Computed properties of MoCo3Si5 (I-4m2)

The starting structure is that of CoSi2 (Fm-3m), with 1/6 of the Si replaced by Mo in one ordered arrangement.

Structure relaxed by r2SCAN in our DFT code. Relaxed separately: the hybrid HSE06 (our DFT code), PBEsol (our DFT code) and the machine-learned potential PET-OMat-S.

Computing times, on virtual CPUs of a shared AMD EPYC server
Method | k-points | One run
r2SCAN (our DFT code) | 8×8×8 | 74 s on 1 CPU
PBEsol (our DFT code) | 8×8×8 | 56 s on 1 CPU
SCAN+rVV10 (VASP) | 8×8×8 | not given
r2SCAN+rVV10 (our DFT code) | 8×8×8 | 49 s on 1 CPU
HSE06 (our DFT code) | 8×8×8 | 76 s on 8 CPUs
PET-OMat-S | n/a | under 1 s on 1 CPU
One run is the wall time to compute the 9-atom cell from scratch, at fixed geometry with those k-points, plus any analysis of its bands, orbitals and charges, which differs between methods.

The properties listed below are for a state with no moment on Co. HSE06 tends to make a metal's bands too wide and its moments too large, so a GGA is often nearer to measurement. The density of states is a broadened average over interpolated bands, and can be 20% or more from the value at the Fermi level itself.

The crystal is tetragonal, I-4m2 (No. 119), with a = 3.800 Å, c = 16.330 Å. Its sites are Si 4f (0, 1/2, 0.0794), 2c (0, 1/2, 1/4), 4f (1/2, 0, 0.0821); Co 4e (0, 0, 0.1664), 2b (0, 0, 1/2); Mo 2d (1/2, 0, 1/4).

Property | Method and value
Formation energy (eV/atom) | r2SCAN gives −0.351, HSE06 gives −0.245, PBEsol gives −0.497, PET-OMat-S gives −0.378
Volume per atom (Å³) | r2SCAN gives 13.10, HSE06 gives 12.95, PBEsol gives 13.03, PET-OMat-S gives 13.40
Bulk modulus (GPa) | r2SCAN gives 202, PBEsol gives 202, PET-OMat-S gives 166
Density of states at E_F (states/eV per atom) | r2SCAN gives 0.29, HSE06 gives 0.19, PBEsol gives 0.31
Shear modulus (GPa) | r2SCAN gives 91, PBEsol gives 86, PET-OMat-S gives 72
Debye temperature from elasticity (K) | r2SCAN gives 558, PBEsol gives 543, PET-OMat-S gives 500
Highest phonon at Γ (cm⁻¹) | PBEsol gives 415, PET-OMat-S gives 375

It has no band gap in r2SCAN. It has none in HSE06 either. The tight-binding model GFN1-xTB disagrees on the volume per atom, giving 14.40 Å³.

At 0 K, PBEsol finds no imaginary vibration at the zone centre.